Crystal record: Ti4Pt4SnSi3 (P-43m)

Ti4Pt4SnSi3 was built from TiPtSn (F-43m) by replacing 75% of the Sn by Si in an ordered pattern.

How was it computed?
Structure relaxed by r2SCAN in the program VASP. Also run on that structure: the hybrid HSE06 (VASP).

Computing times, on virtual CPUs of a shared Intel Xeon server
Method | k-points | One run
r2SCAN (VASP) | 4×4×4 | 2.8 min on 1 CPU
LAK (VASP) | 4×4×4 | 4.6 min on 1 CPU
TM (VASP) | 4×4×4 | 3 min on 1 CPU
HSE06 (VASP) | 3×3×3 | 5.6 min on 6 CPUs
One run is the wall time to compute the 12-atom cell from scratch, at fixed geometry with those k-points, plus any analysis of its bands, orbitals and charges, which differs between methods.

Spin-orbit coupling is left out of the properties listed below, though the crystal holds Pt. The thermal expansion is from quasi-harmonic theory to first order, for the perfect crystal. Against 74 measured crystals, r2SCAN's mean coefficient was typically 10% off, and one time in ten 30% or more. PBEsol's was no worse, at 9% and 21%. The phonons were computed in supercells, with k-meshes of their own. The learned potential's expansion is only a rough guide: typically 10% off PBEsol's, and at times a third or more.

Where are the atoms?
data_Ti4Pt4SnSi3
_symmetry_space_group_name_H-M 'P-43m'
_symmetry_Int_Tables_number 215
_cell_length_a 5.953
_cell_length_b 5.953
_cell_length_c 5.953
_cell_angle_alpha 90
_cell_angle_beta 90
_cell_angle_gamma 90
loop_
_atom_site_label
_atom_site_fract_x
_atom_site_fract_y
_atom_site_fract_z
Ti1 0 0 0.5
Ti2 0.5 0.5 0.5
Si1 0 0.5 0.5
Sn1 0 0 0
Pt1 0.258 0.258 0.258

What is known of its stability?
At 0 K, r2SCAN finds no imaginary vibration at the zone centre. Its r2SCAN energy of mixing from TiPtSn and TiPtSi in the F-43m structure is +22 meV/atom.

What does the calculation predict?
Property | r2SCAN | HSE06
Band gap (eV) | 1.06 | 1.64
Formation energy (eV/atom) | −1.012 | n/a
Volume per atom (Å³) | 17.58 | n/a
Mean linear thermal expansion coefficient at 300 K (10⁻⁶/K) | 6.61 | n/a

In r2SCAN the gap is direct in this ordered cell; the valence edge is mainly Ti d and Pt p; the conduction edge is mainly Ti d.